Relaxed structures: YGa4AlN6

In YGa4AlN6, every N atom was replaced by P or As. Each began in the structure of YGa4AlN6, and the atoms and the lattice relaxed within its symmetry.

YGa4AlN6 (P3m1), relaxed in vdW-DF3-opt1 (Quantum ESPRESSO):
{"group": "P3m1", "cell": {"a": 3.253, "c": 16.078}, "sites": [["Al", "1a", 0, 0, 0.5153], ["Ga", "1a", 0, 0, 0.1528], ["Ga", "1a", 0, 0, 0.8323], ["Ga", "1c", "2/3", "1/3", 0.672], ["Ga", "1c", "2/3", "1/3", 0.9926], ["N", "1a", 0, 0, 0.2733], ["N", "1a", 0, 0, 0.6336], ["N", "1a", 0, 0, 0.9546], ["N", "1c", "2/3", "1/3", 0.115], ["N", "1c", "2/3", "1/3", 0.4793], ["N", "1c", "2/3", "1/3", 0.7943], ["Y", "1c", "2/3", "1/3", 0.3348]]}

YGa4AlN6 (P3m1), relaxed in r2SCAN+D3(BJ) (our DFT code):
{"group": "P3m1", "cell": {"a": 3.239, "c": 15.992}, "sites": [["Al", "1a", 0, 0, 0.5163], ["Ga", "1a", 0, 0, 0.1519], ["Ga", "1a", 0, 0, 0.8322], ["Ga", "1c", "2/3", "1/3", 0.6724], ["Ga", "1c", "2/3", "1/3", 0.9922], ["N", "1a", 0, 0, 0.2724], ["N", "1a", 0, 0, 0.6343], ["N", "1a", 0, 0, 0.9545], ["N", "1c", "2/3", "1/3", 0.1145], ["N", "1c", "2/3", "1/3", 0.4803], ["N", "1c", "2/3", "1/3", 0.7946], ["Y", "1c", "2/3", "1/3", 0.3344]]}

YGa4AlN6 (P3m1), relaxed in LDA (CP2K):
{"group": "P3m1", "cell": {"a": 3.225, "c": 15.939}, "sites": [["Al", "1a", 0, 0, 0.5152], ["Ga", "1a", 0, 0, 0.1531], ["Ga", "1a", 0, 0, 0.8321], ["Ga", "1c", "2/3", "1/3", 0.6715], ["Ga", "1c", "2/3", "1/3", 0.9927], ["N", "1a", 0, 0, 0.2738], ["N", "1a", 0, 0, 0.6332], ["N", "1a", 0, 0, 0.9546], ["N", "1c", "2/3", "1/3", 0.1152], ["N", "1c", "2/3", "1/3", 0.4793], ["N", "1c", "2/3", "1/3", 0.794], ["Y", "1c", "2/3", "1/3", 0.3352]]}

YGa4AlP6 (P3m1), unstable to distortion according to a learned potential, relaxed in PBEsol (our DFT code):
{"group": "P3m1", "cell": {"a": 3.894, "c": 19.777}, "sites": [["Al", "1a", 0, 0, 0.5158], ["Ga", "1a", 0, 0, 0.1515], ["Ga", "1a", 0, 0, 0.834], ["Ga", "1c", "2/3", "1/3", 0.6752], ["Ga", "1c", "2/3", "1/3", 0.9929], ["P", "1a", 0, 0, 0.2703], ["P", "1a", 0, 0, 0.6363], ["P", "1a", 0, 0, 0.9541], ["P", "1c", "2/3", "1/3", 0.1131], ["P", "1c", "2/3", "1/3", 0.4754], ["P", "1c", "2/3", "1/3", 0.7952], ["Y", "1c", "2/3", "1/3", 0.3362]]}

YGa4AlP6 (P3m1), unstable to distortion according to a learned potential, relaxed in vdW-DF3-opt1 (Quantum ESPRESSO):
{"group": "P3m1", "cell": {"a": 3.901, "c": 19.834}, "sites": [["Al", "1a", 0, 0, 0.5156], ["Ga", "1a", 0, 0, 0.1518], ["Ga", "1a", 0, 0, 0.834], ["Ga", "1c", "2/3", "1/3", 0.675], ["Ga", "1c", "2/3", "1/3", 0.993], ["P", "1a", 0, 0, 0.2706], ["P", "1a", 0, 0, 0.6359], ["P", "1a", 0, 0, 0.954], ["P", "1c", "2/3", "1/3", 0.1132], ["P", "1c", "2/3", "1/3", 0.4754], ["P", "1c", "2/3", "1/3", 0.795], ["Y", "1c", "2/3", "1/3", 0.3364]]}

YGa4AlP6 (P3m1), unstable to distortion according to a learned potential, relaxed in LDA (CP2K):
{"group": "P3m1", "cell": {"a": 3.863, "c": 19.646}, "sites": [["Al", "1a", 0, 0, 0.5154], ["Ga", "1a", 0, 0, 0.1519], ["Ga", "1a", 0, 0, 0.834], ["Ga", "1c", "2/3", "1/3", 0.675], ["Ga", "1c", "2/3", "1/3", 0.9931], ["P", "1a", 0, 0, 0.2707], ["P", "1a", 0, 0, 0.6358], ["P", "1a", 0, 0, 0.9541], ["P", "1c", "2/3", "1/3", 0.1133], ["P", "1c", "2/3", "1/3", 0.4753], ["P", "1c", "2/3", "1/3", 0.795], ["Y", "1c", "2/3", "1/3", 0.3364]]}

YGa4AlAs6 (P3m1), unstable to distortion according to a learned potential, relaxed in PBEsol (our DFT code):
{"group": "P3m1", "cell": {"a": 4.042, "c": 20.521}, "sites": [["Al", "1a", 0, 0, 0.5148], ["As", "1a", 0, 0, 0.2717], ["As", "1a", 0, 0, 0.6353], ["As", "1a", 0, 0, 0.9543], ["As", "1c", "2/3", "1/3", 0.114], ["As", "1c", "2/3", "1/3", 0.4741], ["As", "1c", "2/3", "1/3", 0.7949], ["Ga", "1a", 0, 0, 0.1528], ["Ga", "1a", 0, 0, 0.834], ["Ga", "1c", "2/3", "1/3", 0.6745], ["Ga", "1c", "2/3", "1/3", 0.9935], ["Y", "1c", "2/3", "1/3", 0.3361]]}

YGa4AlAs6 (P3m1), unstable to distortion according to a learned potential, relaxed in vdW-DF3-opt1 (Quantum ESPRESSO):
{"group": "P3m1", "cell": {"a": 4.056, "c": 20.602}, "sites": [["Al", "1a", 0, 0, 0.5145], ["As", "1a", 0, 0, 0.2722], ["As", "1a", 0, 0, 0.6349], ["As", "1a", 0, 0, 0.9543], ["As", "1c", "2/3", "1/3", 0.1142], ["As", "1c", "2/3", "1/3", 0.4739], ["As", "1c", "2/3", "1/3", 0.7947], ["Ga", "1a", 0, 0, 0.1531], ["Ga", "1a", 0, 0, 0.8339], ["Ga", "1c", "2/3", "1/3", 0.6744], ["Ga", "1c", "2/3", "1/3", 0.9937], ["Y", "1c", "2/3", "1/3", 0.3362]]}

YGa4AlAs6 (P3m1), unstable to distortion according to a learned potential, relaxed in r2SCAN+D3(BJ) (our DFT code):
{"group": "P3m1", "cell": {"a": 4.034, "c": 20.482}, "sites": [["Al", "1a", 0, 0, 0.5152], ["As", "1a", 0, 0, 0.2711], ["As", "1a", 0, 0, 0.6355], ["As", "1a", 0, 0, 0.9542], ["As", "1c", "2/3", "1/3", 0.1137], ["As", "1c", "2/3", "1/3", 0.4747], ["As", "1c", "2/3", "1/3", 0.7949], ["Ga", "1a", 0, 0, 0.1524], ["Ga", "1a", 0, 0, 0.834], ["Ga", "1c", "2/3", "1/3", 0.6748], ["Ga", "1c", "2/3", "1/3", 0.9934], ["Y", "1c", "2/3", "1/3", 0.336]]}

YGa4AlAs6 (P3m1), unstable to distortion according to a learned potential, relaxed in LDA (CP2K):
{"group": "P3m1", "cell": {"a": 4.012, "c": 20.367}, "sites": [["Al", "1a", 0, 0, 0.5143], ["As", "1a", 0, 0, 0.2723], ["As", "1a", 0, 0, 0.6349], ["As", "1a", 0, 0, 0.9544], ["As", "1c", "2/3", "1/3", 0.1143], ["As", "1c", "2/3", "1/3", 0.4738], ["As", "1c", "2/3", "1/3", 0.7947], ["Ga", "1a", 0, 0, 0.1532], ["Ga", "1a", 0, 0, 0.8339], ["Ga", "1c", "2/3", "1/3", 0.6743], ["Ga", "1c", "2/3", "1/3", 0.9937], ["Y", "1c", "2/3", "1/3", 0.3362]]}
